Relaxed structures: Ti5NbC3N3

The amount of Se in Ti5NbC3N3 was varied, by putting it in place of one N atom (next to 2 Nb and 4 Ti) in cells of 36 and 24 atoms. In each cell the atoms and the lattice relaxed.

Ti5NbC3N3 (Cm), relaxed in PBEsol (VASP):
{"group": "Cm", "cell": {"a": 10.049, "b": 3.025, "c": 8.575, "beta": 115.33}, "sites": [["C", "2a", 0.1646, 0.5, 0.5833], ["C", "2a", 0.3324, 0, 0.4129], ["C", "2a", 0.4976, 0.5, 0.2468], ["N", "2a", 0.0078, 0, 0.7569], ["N", "2a", 0.1636, 0.5, 0.0796], ["N", "2a", 0.334, 0, 0.9205], ["Nb", "2a", 0.3335, 0, 0.6615], ["Ti", "2a", 0.0012, 0, 0.4975], ["Ti", "2a", 0.1652, 0.5, 0.3317], ["Ti", "2a", 0.1687, 0.5, 0.833], ["Ti", "2a", 0.3317, 0, 0.1692], ["Ti", "2a", 0.4996, 0.5, 0.0072]]}

Se substituting for N (next to 2 Nb and 4 Ti) in Ti5NbC3N3 (Cm), 11.1% Se, relaxed in r2SCAN (VASP):
36
Lattice="-5.1393 -4.6384 0.0042 -5.1393 4.6384 0.0042 3.7442 0 -7.9359" pbc="T T T"
Ti -1.41 -1.537 -7.839
Ti -1.41 1.537 -7.839
Ti 3.57 0 -7.725
N 0.002 -3.054 -7.279
N -0.028 0 -7.303
N 0.002 3.054 -7.279
Ti 1.354 -1.561 -6.557
Ti -3.75 0 -6.591
Ti 1.354 1.561 -6.557
C -2.354 -1.541 -5.989
C -2.354 1.541 -5.989
C 2.768 0 -5.941
Ti -0.93 -3.089 -5.309
Ti -0.955 0 -5.298
Ti -0.93 3.089 -5.309
C 0.455 -1.561 -4.675
C -4.664 0 -4.662
C 0.455 1.561 -4.675
Ti -8.328 0 -4.093
Ti -3.258 -1.539 -4.017
Ti -3.258 1.539 -4.017
C -1.926 -3.114 -3.326
C -1.875 0 -3.318
C -1.926 3.114 -3.326
Nb -0.541 -1.668 -2.807
Nb -0.541 1.668 -2.807
Nb -5.569 0 -2.693
N -4.148 -1.533 -1.938
N -4.148 1.533 -1.938
Se -9.242 0 -1.847
Ti -2.643 -2.851 -1.273
Ti -2.767 0 -1.349
Ti -2.643 2.851 -1.273
N -6.51 -3.141 -0.58
N -6.507 0 -0.623
N -6.51 3.141 -0.58

Se substituting for N (next to 2 Nb and 4 Ti) in Ti5NbC3N3 (Cm), 11.1% Se, relaxed in PBEsol (VASP):
36
Lattice="-5.0949 -4.6042 0.0027 -5.0949 4.6042 0.0027 3.7095 0 -7.8622" pbc="T T T"
Ti -1.393 -1.525 -7.783
Ti -1.393 1.525 -7.783
Ti 3.554 0 -7.672
N 0.002 -3.036 -7.213
N -0.026 0 -7.235
N 0.002 3.036 -7.213
Ti 1.356 -1.542 -6.513
Ti -3.709 0 -6.541
Ti 1.356 1.542 -6.513
C -2.333 -1.531 -5.929
C 2.755 0 -5.888
C -2.333 1.531 -5.929
Ti -0.922 -3.067 -5.271
Ti -0.946 0 -5.258
Ti -0.922 3.067 -5.271
C 0.448 -1.547 -4.632
C -4.63 0 -4.618
C 0.448 1.547 -4.632
Ti 1.91 0 -4.084
Ti -3.24 -1.528 -3.974
Ti -3.24 1.528 -3.974
C -1.915 -3.093 -3.295
C -1.872 0 -3.295
C -1.915 3.093 -3.295
Nb -0.546 -1.64 -2.76
Nb -0.546 1.64 -2.76
Nb -5.533 0 -2.652
N -4.123 -1.523 -1.923
N -4.123 1.523 -1.923
Se -9.135 0 -1.849
Ti -2.748 0 -1.321
Ti -2.634 -2.819 -1.229
Ti -2.634 2.819 -1.229
N -6.439 -3.125 -0.581
N -6.464 0 -0.619
N -6.439 3.125 -0.581

Se substituting for N (next to 2 Nb and 4 Ti) in Ti5NbC3N3 (Cm), 16.7% Se, relaxed in r2SCAN (VASP):
24
Lattice="-5.1748 1.5595 -0.012 -0.0014 6.2335 0.0039 -1.431 -1.563 -7.9709" pbc="T T T"
Ti -1.464 4.687 -7.923
Ti -1.573 1.539 -7.741
N -5.187 1.54 -7.314
N -5.186 4.687 -7.314
Ti -3.818 0 -6.59
Ti -3.824 3.116 -6.625
C -2.419 1.57 -5.952
C -2.379 4.658 -6.05
Ti -6.121 1.546 -5.374
Ti -6.125 4.684 -5.343
C -4.737 3.112 -4.719
C -4.746 6.233 -4.694
Ti -3.234 4.68 -4.183
Ti -3.294 1.549 -4.016
C -2.015 -0.003 -3.384
C -1.892 3.109 -3.333
Nb -0.556 1.416 -2.831
Nb -0.604 4.802 -2.803
N -4.175 1.562 -1.948
Se -4.151 4.674 -1.918
Ti -2.647 2.922 -1.246
Ti -2.689 6.442 -1.222
N -1.311 1.563 -0.565
N -1.397 4.666 -0.618

Se substituting for N (next to 2 Nb and 4 Ti) in Ti5NbC3N3 (Cm), 16.7% Se, relaxed in PBEsol (VASP):
24
Lattice="-5.1277 1.5464 -0.0111 0.0002 6.1863 0.003 -1.4169 -1.5505 -7.8982" pbc="T T T"
Ti -1.435 -1.533 -7.866
Ti -1.546 1.523 -7.676
N -5.14 4.647 -7.25
N -5.14 1.53 -7.247
Ti -3.778 3.09 -6.576
Ti -3.768 0.001 -6.545
C -2.35 4.622 -5.996
C -2.393 1.558 -5.89
Ti -6.066 1.535 -5.322
Ti -6.069 4.646 -5.303
C -4.694 3.09 -4.674
C -4.7 6.184 -4.651
Ti -3.22 4.64 -4.156
Ti -3.279 1.543 -3.973
C -1.993 -0.003 -3.35
C -1.893 3.088 -3.306
Nb -0.557 1.426 -2.777
Nb -0.604 4.747 -2.758
N -4.15 1.547 -1.939
Se -4.092 4.642 -1.902
Ti -2.628 2.894 -1.218
Ti -2.656 6.397 -1.206
N -1.283 1.553 -0.561
N -1.388 4.629 -0.62
